Relaxed structures: TiSiC2

Films of TiSiC2 with (11-20) faces were cut to different thicknesses. Each has the bulk's composition, and bare surfaces. Indices refer to the conventional cell of the ordered crystal (P3m1). The in-plane lattice was held at the bulk's, and all atoms relaxed.

The (11-20) surface of TiSiC2 (P3m1), 4.8 Å film, relaxed in PBE:
24
Lattice="10.654 0 0 0 5.5436 0 0 0 16.2006" pbc="T T F"
C 5.216 0.861 6.445
Ti 8.663 0.977 6.411
Ti 5.939 4.562 6.425
C 7.884 4.707 6.473
C 10.626 0.955 6.624
C 2.614 2.72 6.601
Si 3.466 1.127 6.775
Si 0.835 2.551 6.814
Si 0.707 0.003 8.1
Ti 6.001 1.745 8.1
C 8.025 1.857 8.1
C 0.117 3.743 8.1
Si 3.299 3.72 8.1
C 5.218 3.679 8.1
Ti 8.618 3.782 8.1
C 2.652 5.53 8.1
Si 3.466 1.127 9.426
Si 0.835 2.551 9.386
C 10.626 0.955 9.577
C 2.614 2.72 9.6
C 7.884 4.707 9.728
C 5.216 0.861 9.756
Ti 8.663 0.977 9.79
Ti 5.939 4.562 9.776

The (11-20) surface of TiSiC2 (P3m1), 6.4 Å film, relaxed in PBE:
32
Lattice="10.654 0 0 0 5.5436 0 0 0 17.8009" pbc="T T F"
C 5.215 0.875 6.438
Ti 8.655 0.994 6.37
Ti 5.935 4.588 6.381
C 7.887 4.736 6.466
C 10.594 0.947 6.662
C 2.594 2.659 6.694
Si 3.47 1.087 6.84
Si 0.822 2.516 6.938
C 8.001 1.907 8.028
C 5.218 3.692 8.03
Si 0.72 5.518 8.049
Ti 5.988 1.798 8.053
C 0.128 3.72 8.13
Si 3.309 3.703 8.072
Ti 8.658 3.8 8.06
C 2.668 5.505 8.081
C 0.128 0.948 9.671
Si 3.309 0.931 9.729
Ti 8.658 1.028 9.741
C 2.668 2.734 9.72
Ti 5.988 4.57 9.748
C 5.218 0.92 9.771
Si 0.72 2.746 9.752
C 8.001 4.679 9.773
Si 0.822 5.287 10.863
Si 3.47 3.859 10.961
C 10.594 3.719 11.139
C 2.594 5.431 11.107
C 7.887 1.964 11.334
Ti 5.935 1.816 11.42
C 5.215 3.647 11.363
Ti 8.655 3.766 11.431

The (11-20) surface of TiSiC2 (P3m1), 8.0 Å film, relaxed in PBE:
40
Lattice="10.654 0 0 0 5.5436 0 0 0 19.4012" pbc="T T F"
Ti 8.677 1 6.348
Ti 5.917 4.588 6.348
C 5.177 0.864 6.414
C 7.867 4.753 6.413
C 10.593 0.918 6.698
C 2.572 2.65 6.704
Si 3.447 1.079 6.85
Si 0.808 2.503 6.956
Ti 5.994 1.794 8.01
C 8.019 1.909 8.015
C 5.227 3.687 8.009
Ti 8.631 3.809 8.008
Si 3.31 3.684 8.104
Si 0.728 5.516 8.119
C 2.666 5.487 8.122
C 0.107 3.72 8.152
C 0.202 0.915 9.701
Si 3.306 0.926 9.701
C 5.201 0.934 9.701
Ti 8.74 1.023 9.701
Si 0.753 2.759 9.701
C 2.709 2.782 9.701
Ti 5.957 4.604 9.701
C 7.98 4.702 9.701
C 0.107 3.72 11.25
Si 3.31 3.684 11.297
Si 0.728 5.516 11.282
C 2.666 5.487 11.28
Ti 5.994 1.794 11.391
C 8.019 1.909 11.386
C 5.227 3.687 11.392
Ti 8.631 3.809 11.393
Si 0.808 2.503 12.446
Si 3.447 1.079 12.551
C 10.593 0.918 12.703
C 2.572 2.65 12.697
C 5.177 0.864 12.987
C 7.867 4.753 12.988
Ti 8.677 1 13.054
Ti 5.917 4.588 13.053
